Monoclinic In2AsP from first principles

In2AsP was built from GaP (Pa-3) by relaxing it anew from a structure of space group R-3m, then making a 2 + 2 superlattice of P and As (10-10) planes, then replacing Ga by In.

PBE: plane-wave DFT (VASP), gave the structure
PET-MAD-S 1.6: machine-learned potential, relaxed for itself
MS2: meta-GGA DFT (VASP), at the PBE geometry

Computing times, on virtual CPUs of a shared server
Method | k-points | One run
PBE (VASP) | 7×3×2 | 5.2 min on 2 CPUs
MS2 (VASP) | 7×3×2 | 4.8 min on 12 CPUs
PET-MAD-S 1.6 | n/a | under 1 s on 1 CPU
One run is the wall time to compute the 16-atom cell from scratch, at fixed geometry with those k-points, plus any analysis of its bands, orbitals and charges, which differs between methods.

The formation energy's elemental references include orthorhombic P.

Method | Band gap (eV) | Formation energy (eV/atom) | Volume per atom (Å³) | Bulk modulus (GPa)
PBE | 0.00 | −0.117 | 28.42 | n/a
PET-MAD-S 1.6 | n/a | −0.258 | 27.28 | 54
MS2 | 0.36 | n/a | n/a | n/a

It has no band gap in PBE. The tight-binding model GFN1-xTB has no result, as it failed a test of convergence.

A sample of this composition has been made, with a cell that fits F-43m (quoted by Kekelidze et al., 2022).

At 0 K, PET-MAD-S 1.6 finds no imaginary vibration in a supercell of 32 atoms.

The crystal is monoclinic (P21/m). Its primitive cell in extended XYZ format, in Å:
16
Lattice="0 4.2884 0 7.1329 0 4.9614 7.1252 0 -9.9116" pbc="T T T"
As 13.026 0 -4.906
As 5.896 2.144 1.199
As 1.235 0 0.044
As 8.363 2.144 1.199
P 6.024 0 -2.516
P 6.009 2.144 -6.145
P 8.247 0 -2.524
P 8.233 2.144 -6.152
In 5.046 0 -4.962
In 4.927 0 2.502
In 5.038 2.144 -1.353
In 12.076 2.144 -3.587
In 9.313 0 -0.12
In 9.218 0 -7.315
In 2.204 2.144 -1.259
In 9.21 2.144 -3.707